Relaxed structures: CuScO2

Films of CuScO2 with (10-10) faces were cut to different thicknesses. Each has the bulk's composition, and bare surfaces. The in-plane lattice was held at the bulk's, and all atoms relaxed.

The (10-10) surface of CuScO2 (R-3m), 3.7 Å film, relaxed in PBEsol (Quantum ESPRESSO):
16
Lattice="3.2008 0 0 0 16.9615 0 0 0 15.7697" pbc="T T F"
O 1.6 3.519 6.148
Sc 1.6 14.534 6.635
Cu 1.6 5.154 6.98
O 0 13.386 7.07
Sc 0 2.765 7.16
O 1.6 6.896 7.474
Cu 0 11.569 7.64
O 1.6 1.426 7.684
O 0 9.881 8.086
Cu 1.6 16.7 8.13
O 0 4.412 8.295
Sc 1.6 8.543 8.609
O 1.6 14.883 8.7
Cu 0 6.154 8.789
Sc 0 13.735 9.135
O 0 7.789 9.621

The (10-10) surface of CuScO2 (R-3m), 4.6 Å film, relaxed in PBEsol (Quantum ESPRESSO):
20
Lattice="3.2008 0 0 0 16.9615 0 0 0 16.6929" pbc="T T F"
O 1.6 3.377 5.578
Cu 1.6 5.138 6.059
Sc 0 2.861 6.619
O 1.6 6.781 6.788
Sc 1.6 14.226 7.438
O 1.6 1.676 7.617
Cu 0 6.261 7.614
O 0 9.581 7.59
O 0 13.337 8.056
Cu 1.6 0 8.346
Sc 1.6 8.481 8.346
O 0 3.624 8.637
O 0 7.38 9.102
Cu 0 10.701 9.079
O 1.6 15.285 9.076
Sc 1.6 2.736 9.255
O 1.6 10.18 9.905
Sc 0 14.1 10.074
Cu 1.6 11.823 10.634
O 1.6 13.584 11.114

The (10-10) surface of CuScO2 (R-3m), 5.5 Å film, relaxed in PBEsol (Quantum ESPRESSO):
24
Lattice="3.2008 0 0 0 16.9615 0 0 0 17.6161" pbc="T T F"
O 1.6 6.927 5.656
Cu 1.6 5.215 6.151
O 1.6 3.422 6.365
Sc 1.6 7.942 7.126
O 0 13.058 7.205
Cu 0 11.254 7.283
Sc 0 2.887 7.424
O 0 9.479 7.383
Sc 1.6 13.516 8.21
O 1.6 1.787 8.413
O 0 7.355 8.498
Cu 0 5.563 8.622
Cu 1.6 0.09 8.994
O 1.6 15.26 9.118
O 0 3.867 9.203
Sc 0 9.1 9.406
Sc 1.6 2.767 10.192
O 1.6 13.137 10.234
Cu 1.6 11.362 10.333
O 1.6 9.557 10.411
Sc 0 14.674 10.491
O 0 2.232 11.251
Cu 0 0.439 11.465
O 0 15.688 11.96
